Relaxed structures: NbSnS2Se2

Shear strain was applied to NbSnS2Se2 between [010] and [100]. The strain is the decrease of the right angle between them, in hundredths of a radian. Indices refer to the conventional cell of the ordered crystal (Cm). Only the atoms relaxed in the strained cells.

NbSnS2Se2 (Cm), relaxed in r2SCAN+D3(BJ) (VASP):
{"group": "Cm", "cell": {"a": 13.511, "b": 3.612, "c": 6.573, "beta": 119.02}, "sites": [["Nb", "2a", 0.4902, 0, 0.4808], ["S", "2a", 0.1153, 0, 0.4658], ["S", "2a", 0.3834, 0, 0.0667], ["Se", "2a", 0.1348, 0.5, 0.9379], ["Se", "2a", 0.3657, 0.5, 0.5353], ["Sn", "2a", 0.0106, 0, 0.0135]]}

NbSnS2Se2 (Cm), relaxed in LDA (SIESTA):
{"group": "Cm", "cell": {"a": 12.87, "b": 3.572, "c": 6.595, "beta": 120.54}, "sites": [["Nb", "2a", 0.4993, 0, 0.4909], ["S", "2a", 0.1251, 0, 0.4752], ["S", "2a", 0.3712, 0, 0.0683], ["Se", "2a", 0.1443, 0.5, 0.9438], ["Se", "2a", 0.3582, 0.5, 0.5187], ["Sn", "2a", 0.0019, 0, 0.0032]]}

NbSnS2Se2 (Cm), +1.8% shear strain between [010] and [100], relaxed in r2SCAN+D3(BJ) (VASP):
6
Lattice="-3.612 -0.0331 0.0005 -0.0298 -3.2747 -5.6986 1.7462 -6.7374 0.101" pbc="T T T"
Se -0.096 -8.005 -5.271
Se -0.003 -3.566 -3.023
Nb -1.817 -1.723 -2.738
S -1.892 -6.738 -2.576
S -1.803 -1.81 -0.357
Sn -1.866 -6.673 0.023

NbSnS2Se2 (Cm), +1.8% shear strain between [010] and [100], relaxed in PBE+D3(BJ) (VASP):
6
Lattice="-3.5848 -0.0323 0 -0.0295 -3.2808 -5.7096 1.7331 -6.5738 0" pbc="T T T"
Se -0.097 -7.823 -5.378
Se -0.014 -3.566 -2.999
Nb -1.777 -1.683 -2.78
S -1.883 -6.553 -2.691
S -1.793 -1.86 -0.376
Sn -1.858 -6.55 -0.049

NbSnS2Se2 (Cm), +1.8% shear strain between [010] and [100], relaxed in LDA (SIESTA):
6
Lattice="-3.5716 -0.0315 -0.0004 -0.0294 -3.2771 -5.7225 1.7267 -6.4192 -0.0842" pbc="T T T"
Se -0.097 -7.673 -5.461
Se -0.024 -3.525 -2.991
S -1.875 -6.396 -2.784
Nb -1.752 -1.631 -2.809
S -1.79 -1.897 -0.414
Sn 1.717 -6.406 -0.101

NbSnS2Se2 (Cm), +3.6% shear strain between [010] and [100], relaxed in r2SCAN+D3(BJ) (VASP):
6
Lattice="-3.612 -0.0661 0.001 -0.0595 -3.2747 -5.6986 1.6865 -6.7208 0.1007" pbc="T T T"
Se -0.2 -8.046 -5.287
Se -0.063 -3.532 -2.982
Nb -0.03 -8.347 -2.722
S -1.988 -6.702 -2.558
S -1.813 -1.873 -0.393
Sn -0.026 -0.014 0

NbSnS2Se2 (Cm), +3.6% shear strain between [010] and [100], relaxed in PBE+D3(BJ) (VASP):
6
Lattice="-3.5848 -0.0645 0 -0.0591 -3.2808 -5.7096 1.6738 -6.5576 0" pbc="T T T"
Se -0.195 -7.843 -5.387
Se -0.058 -3.553 -2.979
Nb -0.044 -8.203 -2.815
S -1.974 -6.544 -2.686
S -1.797 -1.899 -0.396
Sn 1.653 -6.552 -0.011

NbSnS2Se2 (Cm), +3.6% shear strain between [010] and [100], relaxed in LDA (SIESTA):
6
Lattice="-3.5716 -0.063 -0.0008 -0.0588 -3.2771 -5.7225 1.6676 -6.4035 -0.084" pbc="T T T"
Se -0.189 -7.678 -5.462
Se -0.036 -3.523 -2.988
Nb -0.082 -8.041 -2.897
S -1.961 -6.408 -2.784
S -1.791 -1.916 -0.418
Sn 1.653 -6.398 -0.095

NbSnS2Se2 (Cm), +5.4% shear strain between [010] and [100], relaxed in r2SCAN+D3(BJ) (VASP):
6
Lattice="-3.612 -0.0992 0.0015 -0.0893 -3.2747 -5.6986 1.6267 -6.7043 0.1005" pbc="T T T"
Sn -0.117 -3.3 -5.691
Se -0.295 -8.052 -5.289
Se -0.067 -3.528 -2.979
Nb -0.103 -8.334 -2.73
S -2.07 -6.716 -2.556
S -1.81 -1.893 -0.395

NbSnS2Se2 (Cm), +5.4% shear strain between [010] and [100], relaxed in PBE+D3(BJ) (VASP):
6
Lattice="-3.5848 -0.0968 0 -0.0886 -3.2808 -5.7096 1.6145 -6.5415 0" pbc="T T T"
Se -0.289 -7.849 -5.39
Se -0.059 -3.548 -2.977
Nb -0.117 -8.191 -2.82
S -2.057 -6.559 -2.685
S -1.795 -1.918 -0.399
Sn -0.022 -0.003 -0.004

NbSnS2Se2 (Cm), +5.4% shear strain between [010] and [100], relaxed in LDA (SIESTA):
6
Lattice="-3.5716 -0.0945 -0.0012 -0.0883 -3.2771 -5.7225 1.6085 -6.3877 -0.0838" pbc="T T T"
Se -0.281 -7.682 -5.465
Se -0.037 -3.519 -2.986
Nb -0.154 -8.034 -2.9
S -2.046 -6.424 -2.784
S -1.791 -1.933 -0.42
Sn 1.593 -6.388 -0.09
